BaCaPdGa (R3m)

This crystal was derived from BaCaIrGa (R3m) by replacing Ir by Pd.

The geometry is from r2SCAN (our DFT code, 500 eV cutoff) under symmetry constraints. Values from PBEsol (our DFT code) follow a separate relaxation.

Computing times, on virtual CPUs of a shared AMD EPYC server
Method | k-points | One run
r2SCAN (our DFT code) | 9×9×9 | 81 s on 1 CPU
PBEsol (our DFT code) | 9×9×9 | 52 s on 1 CPU
TM (VASP) | 9×9×9 | not given
r2SCAN+SOC (our DFT code) | 9×9×9 | 2.6 min on 1 CPU
HSE06 (our DFT code) | 7×7×7 | 50 s on 4 CPUs
One run is the wall time to compute the 4-atom cell from scratch, at fixed geometry with those k-points, plus any analysis of its bands, orbitals and charges, which differs between methods.

The plasma energy is the unscreened one, from the bands' slopes on the Fermi surface, which was sampled on a fine grid of its own, and not on the k-mesh. It is not the plasmon's energy, which is shifted by transitions between bands. Among metals that have been measured, Drude fits to optical data mostly come within 10% of such values for simple and noble metals. They are up to about 40% lower for transition metals and their compounds, and lower still for strongly correlated ones. The mean over directions is a root mean square. The resistivity is only the part that phonons cause in a perfect, ordered crystal, by the Boltzmann equation with harmonic phonons and no thermal expansion. In tests, half of 74 compounds measured 1.1 to 2 times r2SCAN's value, or 1.2 to 2.1 times PBEsol's, in part from their defects. A quarter measured more, carbides often several times as much, and a few about a third less than was computed. The mean over directions is the inverse of the mean conductivity, and is near a polycrystal's value.

The crystal is trigonal (R3m). Its primitive cell in extended XYZ format, in Å:
4
Lattice="2.2319 3.8657 0 -2.2319 3.8657 0 0 -2.5772 7.7252" pbc="T T T"
Ca 0 5.154 3.808
Ga 0 2.577 5.517
Ba 0 0 0.021
Pd 0 0 5.533

At 0 K, r2SCAN finds no imaginary vibration in a supercell of 256 atoms.

Property | Method and value
Formation energy (eV/atom) | r2SCAN gives −0.554, PBEsol gives −0.521
Volume per atom (Å³) | r2SCAN gives 33.33, PBEsol gives 31.69
Resistivity from phonons at 300 K (mean over directions), in μΩ cm | r2SCAN gives 71.8, PBEsol gives 65.8
Drude plasma energy (mean over directions), in eV | r2SCAN gives 3.45, PBEsol gives 3.35

It has no band gap in r2SCAN. It has none in HSE06 either.